Relaxed structures from a DFT study of Ti on Zr's site in ZrSiO4 (I41/amd)

They can include metastable forms and reference structures, such as a clean host or a free molecule. Learned potentials proposed many of the starting structures, and made any amorphous part.

A periodic cell (O64Si16TiZr15), relaxed in r2SCAN:
96
Lattice="6.6226 -6.6226 5.988 6.6226 6.6226 5.988 -6.6226 -6.6226 5.988" pbc="T T T"
O -1.219 -1.656 2.667
O 1.219 -1.656 2.667
Si 0 -1.656 3.742
Zr 3.312 1.654 3.741
O 3.334 -2.877 4.173
O 3.334 -0.436 4.174
O 0 -2.876 4.816
O 0 -0.437 4.817
Zr 0 -4.975 5.231
Si 3.372 -1.657 5.248
O -4.53 -4.968 5.665
O -2.089 -4.968 5.662
O 2.089 -4.969 5.662
O 4.532 -4.969 5.664
O 2.091 1.655 5.662
O 4.531 1.655 5.665
O 2.141 -1.657 6.317
O 4.618 -1.656 6.308
Si -3.309 -4.969 6.736
Si 3.31 -4.969 6.735
Zr 0.001 -1.658 6.734
Ti 6.624 -1.655 6.736
Si 3.31 1.657 6.737
Zr 6.622 4.966 6.737
O 0 -6.188 7.154
O 6.623 -6.14 7.155
O 0 -3.747 7.161
O 6.623 -3.663 7.163
O 6.623 0.348 7.163
O 6.623 2.827 7.155
O -3.31 -6.19 7.809
O 3.311 -6.189 7.809
O -3.31 -3.749 7.807
O 3.312 -3.749 7.806
O 3.311 0.435 7.806
O 3.311 2.877 7.81
Zr -3.303 -8.278 8.241
Zr 3.304 -8.278 8.239
Si 0 -4.97 8.232
Si 6.623 -4.908 8.223
Zr 3.331 -1.657 8.228
Si 6.622 1.594 8.222
O 5.418 -1.656 8.613
O 7.825 -1.656 8.611
O -1.214 -8.278 8.673
O 1.215 -8.278 8.673
O -1.221 -1.656 8.653
O 1.22 -1.656 8.653
O -1.218 -4.979 9.307
O 1.218 -4.979 9.308
O 5.403 -4.945 9.298
O 7.844 -4.946 9.299
O 5.403 1.632 9.298
O 7.842 1.632 9.298
Zr 3.311 -4.968 9.729
Si 0 -1.657 9.73
Si 6.623 -1.656 9.702
Zr 3.313 1.655 9.73
Zr 9.934 1.655 9.73
Si 0 -8.279 9.759
O 3.29 -9.499 10.161
O 3.291 -7.059 10.162
O 3.32 -2.875 10.154
O 9.924 -2.875 10.153
O 3.32 -0.438 10.154
O 9.924 -0.438 10.153
O 0 -9.484 10.847
O 0 -2.878 10.807
O 6.624 -2.872 10.786
O 0 -0.435 10.807
O 6.623 -0.442 10.787
O 0.001 -7.079 10.852
Zr 0.001 -11.571 11.232
Si 3.252 -8.279 11.237
Zr 0 -4.987 11.233
Zr 6.624 -4.961 11.218
Si 3.313 -1.656 11.229
Si 9.933 -1.656 11.229
O 4.534 -4.966 11.65
O 2.092 -4.968 11.653
O 2.006 -8.28 12.296
O 4.483 -8.28 12.306
O 2.09 -1.657 12.3
O 4.532 -1.657 12.305
O 8.713 -1.656 12.304
O 11.156 -1.656 12.298
Si 3.313 -4.966 12.723
Zr 6.623 -1.655 12.724
O 6.623 -6.189 13.148
O 6.623 -3.747 13.142
O 3.311 -6.188 13.794
O 3.312 -3.746 13.798
Zr 3.292 -8.28 14.216
Si 6.623 -4.966 14.218
O 5.404 -4.959 15.293
O 7.842 -4.959 15.294

A periodic cell (O64Si16TiZr15, charge +2), relaxed in r2SCAN:
96
Lattice="6.6226 -6.6226 5.988 6.6226 6.6226 5.988 -6.6226 -6.6226 5.988" pbc="T T T"
O -1.202 -1.681 2.664
O 1.231 -1.657 2.695
Si -0.003 -1.669 3.753
Zr 3.309 1.645 3.757
O 3.343 -2.862 4.176
O 3.306 -0.431 4.189
O -0.034 -2.873 4.848
O -0.043 -0.461 4.842
Zr -0.009 -4.983 5.225
Si 3.328 -1.652 5.248
O 4.529 -4.952 5.662
O -4.548 -4.928 5.682
O -2.102 -4.946 5.669
O 2.082 -4.918 5.652
O 4.549 1.621 5.666
O 2.098 1.658 5.672
O 2.118 -1.669 6.334
O 4.6 -1.613 6.302
Si -3.32 -4.939 6.749
Si 3.304 -4.94 6.725
Zr 0.021 -1.671 6.729
Si 3.324 1.645 6.74
Zr 6.655 4.969 6.771
Ti 6.407 -1.741 6.898
O 0.039 -6.199 7.144
O 6.552 0.333 7.132
O 6.624 -6.141 7.16
O -0.042 -3.75 7.188
O 6.615 -3.656 7.203
O 6.63 2.816 7.154
O -3.302 -6.168 7.82
O 3.295 -6.167 7.781
O -3.345 -3.719 7.834
O 3.331 -3.715 7.803
O 3.308 0.422 7.814
O 3.347 2.867 7.809
Zr 3.349 -8.273 8.186
Si 0.009 -4.994 8.236
Si 6.629 -4.931 8.245
Si 6.602 1.572 8.217
Zr -3.294 -8.264 8.253
Zr 3.284 -1.638 8.275
O 7.851 -1.664 8.541
O 1.255 -8.427 8.613
O -1.19 -1.659 8.649
O 5.436 -1.683 8.635
O 1.228 -1.669 8.659
O -1.176 -8.164 8.752
O 1.229 -4.961 9.313
O 7.847 -4.971 9.316
O 5.408 -4.94 9.31
O 5.391 1.619 9.304
O 7.828 1.615 9.288
O -1.183 -5.072 9.351
Si 0.08 -8.469 9.7
Zr 3.329 -4.924 9.715
Si 0.021 -1.66 9.739
Si 6.689 -1.669 9.701
Zr 3.303 1.663 9.737
Zr 9.921 1.676 9.729
O 3.225 -9.475 10.148
O 3.348 -7.014 10.057
O 9.98 -2.871 10.185
O 3.332 -2.849 10.169
O 3.323 -0.427 10.173
O 9.953 -0.433 10.182
O -0.117 -9.556 10.842
O 0.01 -2.879 10.816
O 6.68 -2.88 10.777
O 0.018 -0.457 10.819
O 6.665 -0.451 10.767
O 0.57 -7.232 10.862
Si 3.192 -8.197 11.106
Zr -0.016 -11.627 11.222
Zr 6.619 -4.975 11.234
Zr 0.023 -4.902 11.24
Si 9.969 -1.651 11.255
Si 3.336 -1.64 11.257
O 2.095 -4.962 11.658
O 4.529 -4.98 11.655
O 1.568 -7.891 11.785
O 8.74 -1.654 12.299
O 2.111 -1.65 12.324
O 4.559 -1.646 12.328
O 11.192 -1.649 12.31
O 4.165 -8.259 12.365
Si 3.315 -4.967 12.737
Zr 6.649 -1.664 12.697
O 6.624 -6.216 13.145
O 6.583 -3.758 13.152
O 3.261 -6.194 13.81
O 3.334 -3.741 13.808
Si 6.609 -4.992 14.216
Zr 3.368 -8.26 14.35
O 5.39 -5.018 15.288
O 7.83 -4.967 15.292

A periodic cell (O64Si16TiZr15, charge -2, atomic moments summing to 1.8 μB), relaxed in r2SCAN:
96
Lattice="6.6226 -6.6226 5.988 6.6226 6.6226 5.988 -6.6226 -6.6226 5.988" pbc="T T T"
O -1.224 -1.662 2.685
O 1.224 -1.662 2.685
Si 0 -1.663 3.748
Zr 3.319 1.659 3.749
O 3.312 -2.875 4.175
O 3.316 -0.438 4.171
O 0 -2.885 4.814
O 0 -0.443 4.821
Zr 0.001 -4.973 5.246
Si 3.323 -1.654 5.26
O -4.518 -4.984 5.663
O -2.086 -4.967 5.675
O 2.086 -4.968 5.676
O 4.518 -4.984 5.665
O 2.086 1.649 5.68
O 4.516 1.671 5.661
O 2.068 -1.657 6.297
O 4.502 -1.645 6.343
Si -3.31 -4.973 6.742
Si 3.31 -4.974 6.743
Si 3.312 1.656 6.744
Zr 6.622 4.953 6.721
Zr 0.002 -1.661 6.758
Ti 6.622 -1.732 6.873
O 6.623 0.472 7.126
O 0 -6.188 7.181
O 6.623 -6.247 7.192
O 0 -3.752 7.156
O 6.623 -3.838 7.152
O 6.623 2.905 7.195
O -3.31 -6.194 7.81
O 3.309 -6.195 7.811
O -3.316 -3.764 7.817
O 3.316 -3.763 7.817
O 3.307 0.448 7.822
O 3.313 2.877 7.813
Zr -3.308 -8.281 8.243
Zr 3.307 -8.282 8.237
Si 0 -4.958 8.244
Si 6.623 -5.008 8.24
Zr 3.352 -1.659 8.215
Si 6.623 1.644 8.219
O -1.218 -8.297 8.646
O 1.219 -8.297 8.647
O -1.222 -1.659 8.661
O 1.222 -1.659 8.662
O 5.366 -1.656 8.744
O 7.879 -1.656 8.745
O 5.405 -4.996 9.324
O 7.841 -4.995 9.324
O -1.235 -4.934 9.288
O 1.235 -4.934 9.289
O 5.409 1.65 9.314
O 7.837 1.65 9.313
Si 0 -8.272 9.746
Zr 3.303 -4.964 9.733
Si 0 -1.656 9.736
Si 6.622 -1.663 9.749
Zr 3.31 1.65 9.735
Zr 9.936 1.649 9.738
O 3.312 -9.496 10.163
O 3.308 -7.063 10.158
O 3.311 -2.884 10.17
O 9.935 -2.884 10.17
O 3.304 -0.428 10.173
O 9.942 -0.429 10.173
O 0 -6.961 10.655
O 0 -9.523 10.755
O 0 -2.877 10.808
O 6.621 -2.888 10.827
O 0 -0.43 10.804
O 6.622 -0.44 10.83
Si 3.301 -8.277 11.25
Zr 6.625 -4.974 11.239
Si 3.31 -1.657 11.229
Si 9.935 -1.658 11.229
Zr -0.001 -11.542 11.261
Zr -0.001 -5.016 11.253
O 2.107 -4.952 11.648
O 4.537 -4.974 11.667
O 2.12 -8.267 12.332
O 4.556 -8.279 12.287
O 2.098 -1.661 12.307
O 4.533 -1.658 12.298
O 8.711 -1.659 12.297
O 11.149 -1.661 12.305
Si 3.311 -4.967 12.731
Zr 6.624 -1.659 12.739
O 6.622 -6.186 13.159
O 6.622 -3.754 13.161
O 3.316 -6.174 13.81
O 3.31 -3.747 13.801
Zr 3.27 -8.282 14.205
Si 6.623 -4.971 14.237
O 5.394 -4.969 15.291
O 7.851 -4.969 15.292

A periodic cell (O64Si16TiZr15, charge -1, atomic moments summing to 0.9 μB), relaxed in r2SCAN:
96
Lattice="6.6226 -6.6226 5.988 6.6226 6.6226 5.988 -6.6226 -6.6226 5.988" pbc="T T T"
O -1.221 -1.656 2.67
O 1.221 -1.656 2.67
Si 0 -1.656 3.742
Zr 3.312 1.656 3.741
O 3.313 -2.876 4.166
O 3.313 -0.437 4.167
O 0 -2.878 4.813
O 0 -0.435 4.814
Zr 0 -4.97 5.233
Si 3.336 -1.657 5.249
O -4.521 -4.979 5.659
O -2.085 -4.969 5.666
O 2.086 -4.969 5.666
O 4.521 -4.979 5.66
O 2.086 1.656 5.666
O 4.521 1.667 5.659
O 2.094 -1.657 6.304
O 4.54 -1.657 6.322
Si -3.307 -4.971 6.735
Si 3.308 -4.971 6.736
Zr 0.001 -1.658 6.743
Ti 6.623 -1.655 6.736
Si 3.308 1.659 6.736
Zr 6.622 4.966 6.728
O 6.623 -3.739 7.15
O 6.623 0.426 7.15
O 0 -6.189 7.16
O 6.623 -6.186 7.168
O 0 -3.752 7.164
O 6.623 2.874 7.168
O -3.31 -6.194 7.805
O 3.31 -6.194 7.805
O -3.3 -3.758 7.812
O 3.3 -3.758 7.812
O 3.3 0.445 7.811
O 3.31 2.881 7.806
Zr -3.308 -8.278 8.241
Zr 3.308 -8.279 8.238
Si 0 -4.971 8.238
Si 6.623 -4.943 8.222
Zr 3.347 -1.656 8.21
Si 6.623 1.63 8.222
O -1.217 -8.279 8.663
O 1.217 -8.279 8.663
O -1.224 -1.656 8.657
O 1.224 -1.656 8.657
O 5.399 -1.657 8.653
O 7.846 -1.657 8.652
O -1.223 -4.978 9.305
O 1.223 -4.978 9.305
O 5.404 -4.966 9.305
O 7.842 -4.967 9.305
O 5.405 1.653 9.306
O 7.842 1.654 9.306
Zr 3.309 -4.967 9.729
Si 0 -1.657 9.73
Si 6.623 -1.656 9.707
Zr 3.312 1.653 9.729
Zr 9.935 1.654 9.731
Si 0 -8.28 9.752
O 3.31 -9.498 10.153
O 3.311 -7.06 10.154
O 3.321 -2.88 10.155
O 9.925 -2.88 10.155
O 3.321 -0.433 10.155
O 9.925 -0.433 10.155
O 0 -9.503 10.807
O 0.001 -7.057 10.809
O 0 -2.881 10.802
O 6.622 -2.873 10.797
O 0 -0.433 10.803
O 6.623 -0.44 10.797
Si 3.287 -8.279 11.237
Zr 6.624 -4.964 11.219
Si 3.315 -1.657 11.222
Si 9.931 -1.657 11.221
Zr 0 -11.555 11.25
Zr 0.001 -5.004 11.251
O 2.102 -4.956 11.648
O 4.538 -4.967 11.654
O 2.083 -8.279 12.31
O 4.53 -8.279 12.292
O 2.096 -1.657 12.297
O 4.533 -1.657 12.299
O 8.713 -1.657 12.299
O 11.15 -1.656 12.296
Si 3.315 -4.964 12.724
Zr 6.624 -1.656 12.724
O 6.623 -3.746 13.149
O 6.623 -6.184 13.151
O 3.323 -6.178 13.8
O 3.313 -3.742 13.794
Zr 3.276 -8.28 14.198
Si 6.623 -4.965 14.226
O 5.4 -4.959 15.292
O 7.846 -4.959 15.293

A periodic cell (O168Si42TiZr41), relaxed in r2SCAN:
252
Lattice="-13.2452 0 5.988 -6.6226 -13.2452 0 3.3113 3.3113 14.9701" pbc="T T T"
O -4.623 -8.278 0.322
Si -3.311 -4.967 0.748
O -6.622 -12.742 1.166
O -6.623 -10.276 1.172
O -9.937 -12.808 1.822
O -3.314 -6.187 1.819
O -3.308 -3.748 1.822
Si -6.623 -11.516 2.236
Si -6.622 -5.041 2.236
Zr -3.312 -1.655 2.244
O -7.828 -8.278 2.627
O -5.423 -8.277 2.626
O -5.406 -1.674 2.665
O -1.216 -1.637 2.665
O -12.027 -11.592 3.319
O -7.841 -11.553 3.312
O -7.84 -5.004 3.312
O -5.404 -5.003 3.312
Zr -9.933 -11.587 3.741
Si -6.626 -8.278 3.715
Zr -9.931 -4.97 3.742
Zr -3.311 -4.969 3.741
Si -6.623 -1.668 3.741
O -9.928 -9.495 4.163
O -9.929 -7.062 4.163
O -3.327 -7.061 4.162
O -9.933 -2.876 4.168
O -3.31 -2.875 4.165
O -3.312 -0.436 4.165
O -13.258 -9.494 4.818
O -6.626 -9.491 4.799
O -13.257 -7.059 4.818
O -6.626 -7.065 4.8
O -6.623 -2.886 4.813
O -6.623 -0.444 4.811
O 0.001 -0.425 4.813
Zr -13.246 -11.592 5.237
Zr -6.623 -11.58 5.235
Si -9.944 -8.278 5.24
Zr -13.245 -4.958 5.241
Zr -6.62 -4.976 5.237
Si -9.934 -1.656 5.239
Si -3.311 -1.655 5.238
O -17.776 -11.585 5.665
O -15.338 -11.591 5.661
O -11.154 -11.588 5.663
O -8.715 -11.59 5.662
O -11.152 -4.968 5.664
O -8.712 -4.968 5.662
O -4.529 -4.967 5.662
O -2.089 -4.969 5.663
O -15.402 -8.277 6.319
O -11.167 -8.278 6.309
O -8.724 -8.278 6.313
O -4.536 -8.279 6.312
O -8.714 -1.657 6.312
O -4.53 -1.657 6.311
O -2.091 -1.655 6.311
O -11.154 -1.648 6.313
Si -16.557 -11.588 6.736
Si -9.935 -11.59 6.735
Zr -13.271 -8.274 6.734
Zr -6.629 -8.277 6.728
Si -9.932 -4.967 6.736
Si -3.309 -4.967 6.736
Zr -6.622 -1.659 6.737
Zr -13.245 -1.628 6.738
O -13.253 -10.367 7.158
O -6.626 -10.367 7.156
O -13.252 -6.177 7.159
O -6.62 -6.189 7.158
O -13.244 -3.733 7.162
O -6.618 -3.749 7.163
O -6.623 0.437 7.158
O 0 0.439 7.161
O -16.56 -10.368 7.806
O -9.936 -10.371 7.808
O -9.934 -6.186 7.81
O -3.309 -6.187 7.809
O -9.932 -3.747 7.808
O -3.308 -3.748 7.809
O -9.932 0.438 7.81
O -3.312 0.435 7.808
Si -13.248 -11.587 8.231
Si -6.624 -11.586 8.232
Zr -16.586 -8.278 8.225
Zr -9.943 -8.279 8.232
Zr -3.315 -8.277 8.233
Si -13.244 -4.956 8.232
Si -6.617 -4.97 8.235
Zr -9.932 -1.654 8.233
Zr -3.311 -1.657 8.234
O -14.478 -8.275 8.652
O -12.038 -8.275 8.652
O -7.847 -8.277 8.657
O -5.407 -8.277 8.657
O -7.841 -1.656 8.659
O -5.402 -1.657 8.658
O -1.218 -1.656 8.658
O -12.027 -1.637 8.653
O -18.65 -11.553 9.3
O -14.466 -11.588 9.305
O -12.028 -11.588 9.304
O -14.464 -4.961 9.306
O -12.024 -4.962 9.307
O -7.839 -4.97 9.305
O -5.398 -4.971 9.31
O -1.221 1.659 9.305
O 1.218 1.659 9.305
Zr -16.559 -11.587 9.729
Si -13.257 -8.275 9.726
Si -6.627 -8.277 9.729
Zr -9.929 -4.968 9.731
Zr -3.305 -4.968 9.738
Si -6.621 -1.657 9.732
Si 0.001 -1.656 9.732
Si -13.244 -1.644 9.729
Zr -3.313 1.654 9.731
O -16.572 -9.494 10.149
O -9.94 -9.499 10.155
O -9.938 -7.061 10.156
O -3.311 -7.058 10.155
O -9.934 -2.874 10.154
O -3.31 -2.878 10.154
O -9.935 -0.435 10.156
O -3.312 -0.44 10.158
O -13.251 -9.495 10.801
O -6.624 -9.497 10.804
O -13.251 -7.057 10.801
O -6.625 -7.059 10.805
O -13.244 -2.866 10.8
O -6.622 -2.877 10.805
O -6.62 -0.437 10.804
O -0.002 -0.436 10.805
Si -16.563 -8.278 11.226
Si -9.936 -8.28 11.228
Si -3.312 -8.275 11.23
Zr -13.241 -4.964 11.228
Zr -6.612 -4.968 11.232
Si -9.933 -1.656 11.228
Si -3.311 -1.661 11.229
Zr -6.624 1.656 11.227
Zr -0.002 1.657 11.227
O -17.778 -11.59 11.65
O -15.339 -11.587 11.651
O -11.144 -4.968 11.657
O -8.703 -4.969 11.655
O -4.52 -4.967 11.666
O -2.092 -4.967 11.666
O -4.531 1.648 11.653
O -2.094 1.649 11.653
O 2.091 1.661 11.654
O -15.342 -8.278 12.297
O -11.155 -8.28 12.303
O -8.716 -8.281 12.301
O -4.529 -8.265 12.305
O -11.151 -1.658 12.302
O -8.713 -1.659 12.3
O -4.527 -1.672 12.305
O -2.094 -1.671 12.305
Zr -13.248 -8.277 12.724
Zr -6.622 -8.277 12.725
Si -9.921 -4.971 12.727
Si -3.306 -4.968 12.75
Zr -13.244 -1.651 12.725
Zr -6.62 -1.658 12.726
Zr -0.001 -1.658 12.726
Si -3.312 1.643 12.729
Si -9.935 1.656 12.724
O -13.245 -10.371 13.149
O -6.624 -10.37 13.15
O -13.241 -6.185 13.149
O -13.24 -3.746 13.149
O -6.623 0.435 13.149
O -6.587 -6.186 13.155
O -6.587 -3.75 13.155
O 0 0.436 13.15
O -16.559 -10.37 13.798
O -9.934 -10.383 13.803
O -9.916 -6.188 13.803
O -3.308 -6.169 13.839
O -9.915 -3.753 13.803
O -3.309 -3.767 13.841
O -9.933 0.436 13.797
O -3.312 0.423 13.802
Zr -9.934 -8.289 14.223
Zr -3.311 -8.249 14.23
Si -13.234 -4.966 14.225
Si -6.55 -4.968 14.232
Zr -9.931 -1.656 14.223
Zr -3.31 -1.686 14.231
Si -6.623 1.654 14.222
Si -0.001 1.656 14.222
O -14.466 -8.277 14.645
O -12.026 -8.279 14.647
O -7.841 -8.281 14.644
O -5.403 -8.274 14.648
O -12.024 -1.655 14.648
O -7.84 -1.656 14.645
O -5.401 -1.66 14.648
O -1.219 -1.66 14.647
O -14.456 -4.966 15.299
O -12.011 -4.967 15.294
O -7.777 -4.969 15.304
O -5.31 -4.968 15.295
O -5.403 1.648 15.295
O -1.22 1.649 15.295
O -7.843 1.655 15.295
O 1.219 1.663 15.296
Si -13.246 -8.278 15.719
Si -6.623 -8.278 15.718
Zr -9.911 -4.972 15.719
Ti -3.31 -4.967 15.716
Si -6.621 -1.657 15.72
Zr -3.313 1.628 15.72
Zr -9.936 1.657 15.72
O -16.557 -9.495 16.146
O -9.934 -9.512 16.143
O -9.928 -7.067 16.142
O -3.31 -2.97 16.142
O -9.926 -2.878 16.143
O -3.311 -0.503 16.135
O -9.933 -0.437 16.145
O -13.248 -9.498 16.791
O -13.244 -7.059 16.793
O -6.621 -7.059 16.79
O -13.242 -2.876 16.793
O -6.619 -2.877 16.79
O -6.625 -0.439 16.794
Si -9.934 -8.289 17.213
Zr -13.243 -4.967 17.217
Zr -6.597 -4.968 17.209
Si -9.932 -1.658 17.216
Zr -6.626 1.654 17.215
O -11.152 -4.968 17.637
O -8.711 -4.968 17.639
O -4.529 1.637 17.635
O -8.716 1.661 17.643
O -15.34 -8.266 18.293
O -11.154 -8.281 18.287
O -11.153 -1.657 18.289
O -8.714 -1.657 18.291
Zr -13.247 -8.277 18.713
Si -9.934 -4.966 18.711
Si -9.936 1.666 18.717
O -13.276 -6.184 19.141
O -13.276 -3.749 19.141
O -6.621 2.874 19.136
O -9.935 0.447 19.791
O -9.935 2.887 19.791
Si -13.315 -4.967 20.217
O -12.026 -1.653 20.632

A periodic cell (O168Si42TiZr41, charge +2), relaxed in r2SCAN:
252
Lattice="-13.2452 0 5.988 -6.6226 -13.2452 0 3.3113 3.3113 14.9701" pbc="T T T"
Si -3.311 -4.982 0.755
O -6.63 -12.755 1.165
O -6.646 -10.276 1.214
O -9.95 -12.8 1.83
O -3.354 -6.203 1.837
O -3.305 -3.756 1.821
Si -6.641 -5.057 2.222
Zr -3.313 -1.653 2.241
Si -6.632 -11.554 2.256
O -7.824 -8.303 2.649
O -5.414 -8.279 2.553
O -5.409 -1.67 2.667
O -1.22 -1.642 2.66
O -12.038 -11.571 3.327
O -7.853 -11.566 3.319
O -7.85 -5.015 3.306
O -5.414 -5.022 3.291
Zr -9.946 -11.597 3.749
Si -6.572 -8.286 3.72
Zr -9.936 -4.962 3.744
Zr -3.322 -4.948 3.741
Si -6.627 -1.668 3.744
O -9.942 -9.494 4.168
O -9.936 -7.067 4.166
O -3.305 -7.065 4.204
O -9.935 -2.876 4.168
O -3.319 -2.872 4.159
O -3.32 -0.436 4.164
O -13.319 -9.489 4.84
O -6.581 -9.5 4.786
O -13.325 -7.078 4.832
O -6.591 -7.069 4.785
O -6.624 -2.889 4.812
O -6.63 -0.445 4.813
O -0.001 -0.43 4.807
Zr -13.262 -11.606 5.245
Zr -6.628 -11.594 5.242
Si -9.94 -8.28 5.247
Zr -13.249 -4.963 5.238
Zr -6.625 -4.97 5.23
Si -9.936 -1.655 5.241
Si -3.317 -1.655 5.237
O -4.532 -4.967 5.65
O -17.802 -11.553 5.674
O -15.362 -11.561 5.666
O -11.168 -11.582 5.669
O -8.726 -11.588 5.661
O -11.158 -4.982 5.665
O -8.715 -4.974 5.658
O -2.091 -4.965 5.655
O -11.177 -8.278 6.305
O -8.719 -8.281 6.31
O -4.533 -8.281 6.334
O -11.158 -1.652 6.312
O -8.716 -1.655 6.315
O -4.535 -1.656 6.31
O -2.095 -1.656 6.304
O -15.728 -8.259 6.37
Si -16.579 -11.559 6.745
Si -9.944 -11.588 6.739
Zr -13.231 -8.282 6.726
Zr -6.622 -8.279 6.741
Si -9.934 -4.971 6.734
Si -3.311 -4.969 6.724
Zr -13.246 -1.657 6.742
Zr -6.624 -1.663 6.743
O -13.276 -10.36 7.165
O -6.633 -10.364 7.152
O -13.267 -6.201 7.157
O -6.611 -6.189 7.155
O -13.251 -3.754 7.156
O -6.611 -3.753 7.165
O -6.632 0.441 7.157
O -0.003 0.445 7.153
O -9.94 -10.367 7.809
O -16.62 -10.333 7.821
O -9.932 -6.192 7.806
O -3.314 -6.188 7.803
O -3.316 -3.751 7.8
O -9.933 -3.749 7.804
O -3.319 0.437 7.814
O -9.939 0.458 7.81
Si -13.257 -11.588 8.235
Si -6.629 -11.583 8.23
Zr -9.922 -8.281 8.244
Zr -3.311 -8.29 8.248
Si -13.252 -4.974 8.229
Si -6.613 -4.973 8.237
Zr -9.931 -1.653 8.227
Zr -3.309 -1.654 8.226
Zr -16.507 -8.27 8.372
O -14.445 -8.282 8.641
O -12.023 -8.284 8.64
O -12.028 -1.641 8.646
O -1.22 -1.632 8.637
O -7.839 -8.268 8.66
O -5.406 -8.28 8.66
O -7.838 -1.653 8.662
O -5.397 -1.667 8.659
O -18.654 -11.576 9.305
O -14.478 -11.585 9.306
O -12.034 -11.587 9.305
O -14.475 -4.98 9.297
O -12.029 -4.975 9.297
O -7.833 -4.974 9.309
O -5.396 -4.975 9.327
O -1.226 1.66 9.303
O 1.216 1.664 9.3
Zr -16.565 -11.609 9.739
Si -13.223 -8.283 9.73
Si -6.621 -8.27 9.735
Zr -9.93 -4.968 9.72
Zr -3.302 -4.971 9.692
Si -6.616 -1.661 9.732
Si -13.245 -1.648 9.722
Si 0.001 -1.638 9.705
Zr -3.317 1.649 9.732
O -9.93 -2.879 10.145
O -3.27 -2.897 10.15
O -9.933 -0.441 10.149
O -16.549 -9.494 10.191
O -9.935 -9.502 10.155
O -9.933 -7.064 10.153
O -3.35 -7.062 10.164
O -3.334 -0.452 10.173
O -13.245 -9.502 10.798
O -6.631 -9.492 10.804
O -13.243 -7.063 10.793
O -6.608 -7.052 10.813
O -13.246 -2.871 10.787
O -6.615 -2.879 10.81
O -6.596 -0.446 10.812
O 0.002 -0.426 10.792
Si -9.931 -8.282 11.228
Si -3.323 -8.298 11.223
Zr -13.24 -4.964 11.21
Zr -6.625 -4.963 11.237
Si -9.929 -1.663 11.221
Si -3.299 -1.685 11.228
Zr -6.625 1.651 11.229
Zr -0.001 1.669 11.219
Si -16.549 -8.281 11.275
O -17.776 -11.596 11.649
O -2.063 -5.113 11.592
O -11.142 -4.969 11.642
O -8.698 -4.97 11.65
O 2.089 1.646 11.647
O -15.336 -11.602 11.653
O -4.496 -4.863 11.737
O -4.532 1.651 11.657
O -2.092 1.65 11.655
O -15.326 -8.28 12.326
O -11.149 -8.283 12.301
O -8.713 -8.279 12.302
O -4.541 -8.317 12.296
O -4.489 -1.766 12.345
O -11.148 -1.66 12.293
O -8.708 -1.661 12.295
O -2.083 -1.656 12.307
Zr -13.234 -8.286 12.728
Zr -6.629 -8.287 12.729
Si -3.238 -5.161 12.681
Si -9.924 -4.971 12.716
Zr -6.626 -1.656 12.727
Zr -13.243 -1.647 12.71
Zr 0.018 -1.613 12.693
Si -9.934 1.649 12.725
Si -3.31 1.664 12.724
O -13.245 -10.379 13.149
O -13.235 -6.19 13.124
O -13.236 -3.741 13.124
O -6.629 -10.367 13.151
O -6.591 -6.189 13.163
O -6.619 -3.748 13.168
O -6.606 0.425 13.153
O -0.002 0.445 13.151
O -16.557 -10.375 13.795
O -9.932 -10.377 13.81
O -3.424 -6.256 13.818
O -9.917 -6.187 13.796
O -2.743 -3.923 13.838
O -9.914 -3.755 13.795
O -9.932 0.43 13.797
O -3.312 0.436 13.803
Zr -9.933 -8.283 14.221
Zr -3.331 -8.323 14.213
Si -13.235 -4.965 14.182
Si -6.6 -4.97 14.225
Zr -9.93 -1.658 14.214
Zr -3.29 -1.584 14.23
Si -6.619 1.648 14.224
Si -0.004 1.663 14.225
O -12.022 -8.287 14.643
O -7.846 -8.272 14.649
O -7.831 -1.663 14.641
O -5.387 -1.684 14.646
O -1.22 -1.669 14.649
O -12.02 -1.643 14.628
O -14.463 -8.275 14.655
O -5.407 -8.281 14.656
O -1.76 -4.577 14.762
O -14.454 -4.967 15.255
O -12.015 -4.97 15.259
O -7.795 -4.981 15.321
O -5.324 -4.934 15.276
O -7.839 1.646 15.296
O -5.397 1.644 15.297
O -1.225 1.649 15.297
O 1.217 1.665 15.297
Si -13.238 -8.289 15.719
Si -6.63 -8.273 15.724
Zr -9.928 -4.975 15.699
Si -6.614 -1.67 15.717
Zr -9.935 1.641 15.713
Zr -3.315 1.659 15.74
Ti -3.533 -5.052 15.891
O -16.551 -9.509 16.136
O -9.935 -7.059 16.142
O -3.383 -2.98 16.105
O -9.93 -2.892 16.139
O -3.309 -0.501 16.133
O -9.924 -0.45 16.137
O -9.938 -9.502 16.152
O -13.252 -2.867 16.746
O -13.245 -9.506 16.796
O -13.223 -7.066 16.787
O -6.611 -7.041 16.787
O -6.62 -2.897 16.787
O -6.617 -0.453 16.793
Zr -13.225 -4.965 17.133
Si -9.943 -8.276 17.22
Si -9.926 -1.668 17.208
Zr -6.629 1.648 17.213
Zr -6.68 -4.966 17.254
O -11.168 -4.991 17.617
O -8.717 1.641 17.639
O -4.533 1.637 17.638
O -8.737 -4.972 17.665
O -15.349 -8.281 18.285
O -11.163 -8.274 18.295
O -11.149 -1.655 18.278
O -8.715 -1.683 18.29
Zr -13.255 -8.288 18.711
Si -9.979 -4.977 18.715
Si -9.938 1.638 18.707
O -13.227 -3.709 19.027
O -13.35 -6.172 19.121
O -6.63 2.878 19.141
O -9.94 0.426 19.787
O -9.936 2.855 19.786
Si -13.381 -4.893 20.076
O -12.033 -1.677 20.632
